Relaxed structures: YPtPdIn

In YPtPdIn, one Pt atom in 8 was replaced by Cu or Zn. All runs used one cell of 32 atoms, in which the atoms and the lattice relaxed.

YPtPdIn (F-43m), relaxed in PBEsol:
{"group": "F-43m", "cell": {"a": 6.697}, "sites": [["In", "4b", 0, 0, 0.5], ["Pd", "4d", 0.25, 0.25, 0.75], ["Pt", "4c", 0.25, 0.25, 0.25], ["Y", "4a", 0, 0, 0]]}

YPtPdIn (F-43m), relaxed in HSE06:
{"group": "F-43m", "cell": {"a": 6.758}, "sites": [["In", "4b", 0, 0, 0.5], ["Pd", "4d", 0.25, 0.25, 0.75], ["Pt", "4c", 0.25, 0.25, 0.25], ["Y", "4a", 0, 0, 0]]}

YPtPdIn (F-43m), relaxed in HSE12s:
{"group": "F-43m", "cell": {"a": 6.756}, "sites": [["In", "4b", 0, 0, 0.5], ["Pd", "4d", 0.25, 0.25, 0.75], ["Pt", "4c", 0.25, 0.25, 0.25], ["Y", "4a", 0, 0, 0]]}

Cu substituting for Pt in YPtPdIn (F-43m), 1 in 8, relaxed in r2SCAN:
{"group": "F-43m", "cell": {"a": 13.496}, "sites": [["Cu", "4a", 0, 0, 0], ["In", "16e", 0.1235, 0.1235, 0.8765], ["In", "16e", 0.1247, 0.1247, 0.3753], ["Pd", "4c", 0.25, 0.25, 0.25], ["Pd", "4d", 0.25, 0.25, 0.75], ["Pd", "24f", 0, 0, 0.2496], ["Pt", "4b", 0, 0, 0.5], ["Pt", "24g", 0, 0.25, 0.75], ["Y", "16e", 0.1253, 0.1253, 0.6253], ["Y", "16e", 0.1254, 0.1254, 0.1254]]}

Cu substituting for Pt in YPtPdIn (F-43m), 1 in 8, relaxed in PBEsol:
{"group": "F-43m", "cell": {"a": 13.381}, "sites": [["Cu", "4a", 0, 0, 0], ["In", "16e", 0.1235, 0.1235, 0.8765], ["In", "16e", 0.1248, 0.1248, 0.3752], ["Pd", "4c", 0.25, 0.25, 0.25], ["Pd", "4d", 0.25, 0.25, 0.75], ["Pd", "24f", 0, 0, 0.2502], ["Pt", "4b", 0, 0, 0.5], ["Pt", "24g", 0, 0.25, 0.75], ["Y", "16e", 0.1252, 0.1252, 0.1252], ["Y", "16e", 0.1253, 0.1253, 0.6253]]}

Cu substituting for Pt in YPtPdIn (F-43m), 1 in 8, relaxed in HSE06:
{"group": "F-43m", "cell": {"a": 13.512}, "sites": [["Cu", "4a", 0, 0, 0], ["In", "16e", 0.1239, 0.1239, 0.8761], ["In", "16e", 0.1245, 0.1245, 0.3755], ["Pd", "4c", 0.25, 0.25, 0.25], ["Pd", "4d", 0.25, 0.25, 0.75], ["Pd", "24f", 0, 0, 0.25], ["Pt", "4b", 0, 0, 0.5], ["Pt", "24g", 0.0001, 0.25, 0.75], ["Y", "16e", 0.1253, 0.1253, 0.6253], ["Y", "16e", 0.1258, 0.1258, 0.1258]]}

Cu substituting for Pt in YPtPdIn (F-43m), 1 in 8, relaxed in HSE12s:
{"group": "F-43m", "cell": {"a": 13.511}, "sites": [["Cu", "4a", 0, 0, 0], ["In", "16e", 0.1241, 0.1241, 0.8759], ["In", "16e", 0.1245, 0.1245, 0.3755], ["Pd", "4c", 0.25, 0.25, 0.25], ["Pd", "4d", 0.25, 0.25, 0.75], ["Pd", "24f", 0, 0, 0.2497], ["Pt", "4b", 0, 0, 0.5], ["Pt", "24g", 0.0001, 0.25, 0.75], ["Y", "16e", 0.1252, 0.1252, 0.6252], ["Y", "16e", 0.126, 0.126, 0.126]]}

Zn substituting for Pt in YPtPdIn (F-43m), 1 in 8, relaxed in r2SCAN:
{"group": "F-43m", "cell": {"a": 13.516}, "sites": [["In", "16e", 0.1245, 0.1245, 0.3755], ["In", "16e", 0.125, 0.125, 0.875], ["Pd", "4c", 0.25, 0.25, 0.25], ["Pd", "4d", 0.25, 0.25, 0.75], ["Pd", "24f", 0, 0, 0.2486], ["Pt", "4b", 0, 0, 0.5], ["Pt", "24g", 0.0004, 0.25, 0.75], ["Y", "16e", 0.125, 0.125, 0.625], ["Y", "16e", 0.1268, 0.1268, 0.1268], ["Zn", "4a", 0, 0, 0]]}

Zn substituting for Pt in YPtPdIn (F-43m), 1 in 8, relaxed in PBEsol:
{"group": "F-43m", "cell": {"a": 13.402}, "sites": [["In", "16e", 0.1247, 0.1247, 0.3753], ["In", "16e", 0.1251, 0.1251, 0.8749], ["Pd", "4c", 0.25, 0.25, 0.25], ["Pd", "4d", 0.25, 0.25, 0.75], ["Pd", "24f", 0, 0, 0.2494], ["Pt", "4b", 0, 0, 0.5], ["Pt", "24g", 0.0003, 0.25, 0.75], ["Y", "16e", 0.125, 0.125, 0.625], ["Y", "16e", 0.1265, 0.1265, 0.1265], ["Zn", "4a", 0, 0, 0]]}

Zn substituting for Pt in YPtPdIn (F-43m), 1 in 8, relaxed in HSE06:
{"group": "F-43m", "cell": {"a": 13.533}, "sites": [["In", "16e", 0.1244, 0.1244, 0.3756], ["In", "16e", 0.1253, 0.1253, 0.8747], ["Pd", "4c", 0.25, 0.25, 0.25], ["Pd", "4d", 0.25, 0.25, 0.75], ["Pd", "24f", 0, 0, 0.2488], ["Pt", "4b", 0, 0, 0.5], ["Pt", "24g", 0.0006, 0.25, 0.75], ["Y", "16e", 0.125, 0.125, 0.625], ["Y", "16e", 0.1272, 0.1272, 0.1272], ["Zn", "4a", 0, 0, 0]]}

Zn substituting for Pt in YPtPdIn (F-43m), 1 in 8, relaxed in HSE12s:
{"group": "F-43m", "cell": {"a": 13.533}, "sites": [["In", "16e", 0.1242, 0.1242, 0.3758], ["In", "16e", 0.1254, 0.1254, 0.8746], ["Pd", "4c", 0.25, 0.25, 0.25], ["Pd", "4d", 0.25, 0.25, 0.75], ["Pd", "24f", 0, 0, 0.2483], ["Pt", "4b", 0, 0, 0.5], ["Pt", "24g", 0.0006, 0.25, 0.75], ["Y", "16e", 0.1249, 0.1249, 0.6249], ["Y", "16e", 0.1274, 0.1274, 0.1274], ["Zn", "4a", 0, 0, 0]]}
